Relaxed structures: Sb2Te

A uniaxial stress strained Sb2Te along [11-20]. Positive strain is tensile. The atoms and the rest of the lattice relaxed, so that the only stress is the imposed one.

Sb2Te (P-3m1), relaxed in r2SCAN+D3(BJ) (our DFT code):
{"group": "P-3m1", "cell": {"a": 4.308, "c": 17.764}, "sites": [["Sb", "2c", 0, 0, 0.349], ["Sb", "2d", "1/3", "2/3", 0.1102], ["Sb", "2d", "1/3", "2/3", 0.4342], ["Te", "1a", 0, 0, 0], ["Te", "2d", "1/3", "2/3", 0.795]]}

Sb2Te (P-3m1), relaxed in rVV10 (VASP):
{"group": "P-3m1", "cell": {"a": 4.422, "c": 18.01}, "sites": [["Sb", "2c", 0, 0, 0.3467], ["Sb", "2d", "1/3", "2/3", 0.1112], ["Sb", "2d", "1/3", "2/3", 0.4326], ["Te", "1a", 0, 0, 0], ["Te", "2d", "1/3", "2/3", 0.7938]]}

Sb2Te (P-3m1), relaxed in HSE06+D3(BJ) (our DFT code):
{"group": "P-3m1", "cell": {"a": 4.24, "c": 17.1}, "sites": [["Sb", "2c", 0, 0, 0.3471], ["Sb", "2d", "1/3", "2/3", 0.1124], ["Sb", "2d", "1/3", "2/3", 0.4356], ["Te", "1a", 0, 0, 0], ["Te", "2d", "1/3", "2/3", 0.7896]]}

Sb2Te (P-3m1), -3% uniaxial strain along [11-20], relaxed in r2SCAN+D3(BJ) (our DFT code):
{"group": "C2/m", "cell": {"a": 7.527, "b": 4.178, "c": 18.042, "beta": 91.26}, "sites": [["Sb", "4i", 0.0005, 0, 0.6506], ["Sb", "4i", 0.1655, 0.5, 0.5657], ["Sb", "4i", 0.1666, 0.5, 0.8904], ["Te", "2a", 0, 0, 0], ["Te", "4i", 0.1695, 0.5, 0.2042]]}

Sb2Te (P-3m1), -3% uniaxial strain along [11-20], relaxed in rVV10 (VASP):
{"group": "C2/m", "cell": {"a": 7.726, "b": 4.289, "c": 18.267, "beta": 91.19}, "sites": [["Sb", "4i", 0.0002, 0, 0.6533], ["Sb", "4i", 0.1657, 0.5, 0.5676], ["Sb", "4i", 0.1663, 0.5, 0.8892], ["Te", "2a", 0, 0, 0], ["Te", "4i", 0.1686, 0.5, 0.2056]]}

Sb2Te (P-3m1), -3% uniaxial strain along [11-20], relaxed in HSE06+D3(BJ) (our DFT code):
{"group": "C2/m", "cell": {"a": 7.404, "b": 4.113, "c": 17.327, "beta": 91.2}, "sites": [["Sb", "4i", 0.0006, 0, 0.6527], ["Sb", "4i", 0.1665, 0.5, 0.5642], ["Sb", "4i", 0.167, 0.5, 0.8877], ["Te", "2a", 0, 0, 0], ["Te", "4i", 0.1679, 0.5, 0.2104]]}

Sb2Te (P-3m1), -1.5% uniaxial strain along [11-20], relaxed in r2SCAN+D3(BJ) (our DFT code):
{"group": "C2/m", "cell": {"a": 7.495, "b": 4.243, "c": 17.905, "beta": 90.64}, "sites": [["Sb", "4i", 0.0001, 0, 0.6507], ["Sb", "4i", 0.1659, 0.5, 0.5657], ["Sb", "4i", 0.1666, 0.5, 0.8901], ["Te", "2a", 0, 0, 0], ["Te", "4i", 0.1683, 0.5, 0.2046]]}

Sb2Te (P-3m1), -1.5% uniaxial strain along [11-20], relaxed in rVV10 (VASP):
{"group": "C2/m", "cell": {"a": 7.692, "b": 4.355, "c": 18.13, "beta": 90.62}, "sites": [["Sb", "4i", 0.0004, 0, 0.6533], ["Sb", "4i", 0.1663, 0.5, 0.889], ["Sb", "4i", 0.1663, 0.5, 0.5674], ["Te", "2a", 0, 0, 0], ["Te", "4i", 0.1679, 0.5, 0.206]]}

Sb2Te (P-3m1), -1.5% uniaxial strain along [11-20], relaxed in HSE06+D3(BJ) (our DFT code):
{"group": "C2/m", "cell": {"a": 7.381, "b": 4.177, "c": 17.206, "beta": 90.61}, "sites": [["Sb", "4i", 0.0003, 0, 0.6528], ["Sb", "4i", 0.1666, 0.5, 0.5643], ["Sb", "4i", 0.1669, 0.5, 0.8876], ["Te", "2a", 0, 0, 0], ["Te", "4i", 0.1673, 0.5, 0.2103]]}

Sb2Te (P-3m1), +1.5% uniaxial strain along [11-20], relaxed in r2SCAN+D3(BJ) (our DFT code):
{"group": "C2/m", "cell": {"a": 7.422, "b": 4.372, "c": 17.651, "beta": 90.63}, "sites": [["Sb", "4i", 0.0004, 0, 0.6512], ["Sb", "4i", 0.1666, 0.5, 0.1104], ["Sb", "4i", 0.1669, 0.5, 0.4341], ["Te", "2a", 0, 0, 0], ["Te", "4i", 0.1655, 0.5, 0.7946]]}

Sb2Te (P-3m1), +1.5% uniaxial strain along [11-20], relaxed in rVV10 (VASP):
{"group": "C2/m", "cell": {"a": 7.622, "b": 4.488, "c": 17.907, "beta": 90.58}, "sites": [["Sb", "4i", 0.0002, 0, 0.6533], ["Sb", "4i", 0.1667, 0.5, 0.1113], ["Sb", "4i", 0.1669, 0.5, 0.4326], ["Te", "2a", 0, 0, 0], ["Te", "4i", 0.1661, 0.5, 0.7937]]}

Sb2Te (P-3m1), +1.5% uniaxial strain along [11-20], relaxed in HSE06+D3(BJ) (our DFT code):
{"group": "C2/m", "cell": {"a": 7.298, "b": 4.304, "c": 17.028, "beta": 90.63}, "sites": [["Sb", "4i", 0.0003, 0, 0.6529], ["Sb", "4i", 0.1663, 0.5, 0.1125], ["Sb", "4i", 0.1668, 0.5, 0.4355], ["Te", "2a", 0, 0, 0], ["Te", "4i", 0.166, 0.5, 0.7896]]}

Sb2Te (P-3m1), +3% uniaxial strain along [11-20], relaxed in r2SCAN+D3(BJ) (our DFT code):
{"group": "C2/m", "cell": {"a": 7.387, "b": 4.436, "c": 17.543, "beta": 91.21}, "sites": [["Sb", "4i", 0.0009, 0, 0.6514], ["Sb", "4i", 0.1667, 0.5, 0.1106], ["Sb", "4i", 0.1668, 0.5, 0.4339], ["Te", "2a", 0, 0, 0], ["Te", "4i", 0.1651, 0.5, 0.7944]]}

Sb2Te (P-3m1), +3% uniaxial strain along [11-20], relaxed in rVV10 (VASP):
{"group": "C2/m", "cell": {"a": 7.585, "b": 4.554, "c": 17.811, "beta": 91.13}, "sites": [["Sb", "4i", 0.0004, 0, 0.6534], ["Sb", "4i", 0.1666, 0.5, 0.1114], ["Sb", "4i", 0.1669, 0.5, 0.4324], ["Te", "2a", 0, 0, 0], ["Te", "4i", 0.1659, 0.5, 0.7936]]}

Sb2Te (P-3m1), +3% uniaxial strain along [11-20], relaxed in HSE06+D3(BJ) (our DFT code):
{"group": "C2/m", "cell": {"a": 7.26, "b": 4.367, "c": 16.946, "beta": 91.22}, "sites": [["Sb", "4i", 0.0006, 0, 0.653], ["Sb", "4i", 0.1662, 0.5, 0.1125], ["Sb", "4i", 0.1666, 0.5, 0.4353], ["Te", "2a", 0, 0, 0], ["Te", "4i", 0.166, 0.5, 0.7897]]}

Sb2Te (P-3m1), +3% uniaxial strain along [11-20], other dimensions held, relaxed in r2SCAN+D3(BJ) (our DFT code):
{"group": "C2/m", "cell": {"a": 7.46, "b": 4.436, "c": 17.775, "beta": 90.0}, "sites": [["Sb", "4i", 0.0011, 0, 0.6505], ["Sb", "4i", 0.164, 0.5, 0.8905], ["Sb", "4i", 0.1655, 0.5, 0.5666], ["Te", "2a", 0, 0, 0], ["Te", "4i", 0.1708, 0.5, 0.203]]}

Sb2Te (P-3m1), +3% uniaxial strain along [11-20], other dimensions held, relaxed in rVV10 (VASP):
{"group": "C2/m", "cell": {"a": 7.659, "b": 4.554, "c": 18.015, "beta": 90.0}, "sites": [["Sb", "4i", 0.0002, 0, 0.6532], ["Sb", "4i", 0.1644, 0.5, 0.5685], ["Sb", "4i", 0.1648, 0.5, 0.8893], ["Te", "2a", 0, 0, 0], ["Te", "4i", 0.1705, 0.5, 0.2044]]}

Sb2Te (P-3m1), +3% uniaxial strain along [11-20], other dimensions held, relaxed in HSE06+D3(BJ) (our DFT code):
{"group": "C2/m", "cell": {"a": 7.344, "b": 4.367, "c": 17.102, "beta": 90.0}, "sites": [["Sb", "4i", 0.0008, 0, 0.6525], ["Sb", "4i", 0.1646, 0.5, 0.8881], ["Sb", "4i", 0.1654, 0.5, 0.5652], ["Te", "2a", 0, 0, 0], ["Te", "4i", 0.1699, 0.5, 0.2087]]}
